Relaxed structures: YNb

The crystal structure of YNb was changed from P-6m2 to CsCl type or CuPt type. The composition was held, and the atoms and the lattice relaxed within each structure's symmetry.

YNb (Pm-3m), unstable to distortion according to a learned potential, relaxed in PBEsol (GPAW):
{"group": "Pm-3m", "cell": {"a": 3.548}, "sites": [["Nb", "1b", 0.5, 0.5, 0.5], ["Y", "1a", 0, 0, 0]]}

YNb (R-3m), unstable to distortion according to a learned potential, relaxed in PBEsol (GPAW):
{"group": "R-3m", "cell": {"a": 3.155, "c": 15.549}, "sites": [["Nb", "3b", 0, 0, 0.5], ["Y", "3a", 0, 0, 0]]}
